Crystal record: TiSnPt2S2Se6 (Cm)

This crystal was derived from SnPtSSe3 (C2/m; itself made from SnSe2 by substitution) by replacing 50% of the Sn by Ti in an ordered pattern.

Method
Quantum ESPRESSO relaxed the cell in rev-vdW-DF2, with GBRV 1.5 ultrasoft PBE pseudopotentials, cutoffs of 60 Ry for the orbitals and 480 Ry for the density, and Gaussian smearing of 0.02 eV. That geometry also served for the hybrid HSE03 (VASP) and LAK (VASP).

Computing times, on virtual CPUs of a shared server
Method | k-points | One run
rev-vdW-DF2 (Quantum ESPRESSO) | 7×4×7 | 9.7 min on 16 CPUs
LAK (VASP) | 7×4×7 | not given
HSE03 (VASP) | 4×3×4 | not given
One run is the wall time to compute the 12-atom cell from scratch, at fixed geometry with those k-points, plus any analysis of its bands, orbitals and charges, which differs between methods.

The HSE03 k-mesh misses a band edge, which was reached by a step of 0.34 eV along the rev-vdW-DF2 bands. Spin-orbit coupling is left out of the properties listed below, though the crystal holds Pt. The formation energy's elemental references include the S8 molecule. In LAK, the valence edge lies off the points of symmetry and was only roughly located, which at times puts the hole mass 10% or more off.

Structure
The crystal is monoclinic (Cm). Its primitive cell in extended XYZ format, in Å:
12
Lattice="0 3.6768 0 -1.5219 0 6.0725 10.5918 -1.8384 6.0059" pbc="T T T"
S 8.89 0 6.438
S 0.069 1.838 5.5
Se 6.689 0 3.994
Se 2.214 1.838 8.093
Se 5.842 1.838 6.805
Se 3.311 0 5.117
Se 0.929 0 2.419
Se 8.357 1.838 9.803
Ti 1.908 1.838 4.083
Sn 7.14 0 8.27
Pt 1.231 0 6.681
Pt 7.839 1.838 5.266

Stability
Its rev-vdW-DF2 energy of mixing from SnPtSSe3 and TiPtSSe3 in the C2/m structure is +26 meV/atom.

Properties
Property | Method and value
Band gap (eV) | rev-vdW-DF2 gives 0.14, HSE03 gives 0.55, LAK gives 0.49
Formation energy (eV/atom) | rev-vdW-DF2 gives −0.557
Volume per atom (Å³) | rev-vdW-DF2 gives 22.51
Harmonic-mean hole mass (m_e) | LAK gives 0.60

Local-orbital LDA in the program SIESTA disagrees on the volume per atom, giving 20.83 Å³.